Relaxed structures: Ga5PAs4

Films of Ga5PAs4 with (11-20) faces were cut to different thicknesses. Each has the bulk's composition, and bare surfaces. Indices refer to the conventional cell of the ordered crystal (R3m). On the cubic axes of the simpler crystal in which P and As aren't told apart, (11-20) is of the type {110}. The in-plane lattice was held at the bulk's, and all atoms relaxed.

Ga5PAs4 (R3m), relaxed in PBEsol (Quantum ESPRESSO):
{"group": "R3m", "cell": {"a": 3.972, "c": 48.645}, "sites": [["As", "3a", 0, 0, 0.0504], ["As", "3a", 0, 0, 0.2488], ["As", "3a", 0, 0, 0.4511], ["As", "3a", 0, 0, 0.6496], ["Ga", "3a", 0, 0, 0], ["Ga", "3a", 0, 0, 0.1984], ["Ga", "3a", 0, 0, 0.4008], ["Ga", "3a", 0, 0, 0.5993], ["Ga", "3a", 0, 0, 0.8016], ["P", "3a", 0, 0, 0.8501]]}

The (11-20) surface of Ga5PAs4 (R3m), 4.0 Å film, relaxed in PBEsol (Quantum ESPRESSO):
20
Lattice="16.3758 0 0 -0.9632 6.8112 0 0 0 14.9856" pbc="T T F"
As 15.268 1.156 6.212
As 1.783 3.926 6.214
As 11.402 5.209 6.224
As 4.683 6.676 6.219
P 8.516 2.54 6.406
Ga 13.143 0.49 7.201
Ga 6.436 1.923 7.249
Ga -0.337 3.246 7.206
Ga 9.277 4.581 7.228
Ga 2.558 6.011 7.213
Ga 5.955 5.329 7.737
Ga 9.758 1.175 7.758
Ga 3.039 2.606 7.772
Ga 12.661 3.896 7.784
Ga -0.819 6.652 7.779
P 8.034 5.945 8.58
As 2.265 0.52 8.772
As 11.884 1.803 8.762
As 5.164 3.271 8.766
As 14.786 4.562 8.773

The (11-20) surface of Ga5PAs4 (R3m), 6.0 Å film, relaxed in PBEsol (Quantum ESPRESSO):
30
Lattice="16.3758 0 0 -0.9632 6.8112 0 0 0 16.9711" pbc="T T F"
As 15.428 0.984 6.231
As 1.958 3.729 6.233
As 11.519 5.062 6.233
As 4.9 6.453 6.238
P 8.677 2.397 6.376
Ga 13.122 0.513 6.848
Ga 6.463 1.905 6.875
Ga -0.348 3.256 6.852
Ga 9.235 4.6 6.922
Ga 2.591 5.992 6.855
Ga 16.187 0.205 8.486
As 2.282 0.503 8.486
Ga 9.414 1.507 8.486
As 11.87 1.836 8.486
Ga 2.713 2.945 8.486
As 5.179 3.233 8.486
Ga 12.292 4.281 8.486
As 14.762 4.579 8.486
Ga 5.679 5.66 8.486
P 8.053 5.938 8.486
Ga 9.235 4.6 10.049
Ga 13.122 0.513 10.123
Ga 6.463 1.905 10.096
Ga -0.348 3.256 10.119
Ga 2.591 5.992 10.116
P 8.677 2.397 10.595
As 15.428 0.984 10.74
As 1.958 3.729 10.738
As 11.519 5.062 10.739
As 4.9 6.453 10.733

The (11-20) surface of Ga5PAs4 (R3m), 7.9 Å film, relaxed in PBEsol (Quantum ESPRESSO):
40
Lattice="16.3758 0 0 -0.9632 6.8112 0 0 0 18.9567" pbc="T T F"
As 15.41 0.987 6.188
As 1.971 3.725 6.191
As 11.51 5.064 6.201
As 4.895 6.465 6.197
P 8.682 2.399 6.412
Ga 13.151 0.466 6.942
Ga -0.291 3.203 6.932
Ga 2.633 5.944 6.94
Ga 6.495 1.861 6.982
Ga 9.283 4.57 7.045
Ga 16.26 0.116 8.335
Ga 2.798 2.856 8.349
Ga 12.396 4.189 8.334
Ga 5.741 5.584 8.344
Ga 9.478 1.441 8.423
As 2.322 0.448 8.53
As 14.83 4.519 8.534
P 8.086 5.897 8.546
As 11.916 1.785 8.553
As 5.231 3.188 8.552
As 15.312 1.113 10.423
P 8.568 2.491 10.41
As 1.84 3.854 10.427
As 11.435 5.191 10.404
As 4.749 6.594 10.405
Ga 8.996 4.847 10.534
Ga 12.877 0.783 10.622
Ga 6.223 2.179 10.612
Ga 15.778 3.521 10.622
Ga 2.316 6.262 10.607
Ga 9.764 1.164 11.911
Ga 3.114 2.538 12.016
Ga 12.67 3.872 12.015
Ga 6.013 5.267 11.975
Ga -0.773 6.609 12.025
P 8.201 5.805 12.545
As 2.453 0.319 12.765
As 11.991 1.658 12.755
As 5.376 3.059 12.76
As 14.928 4.393 12.769
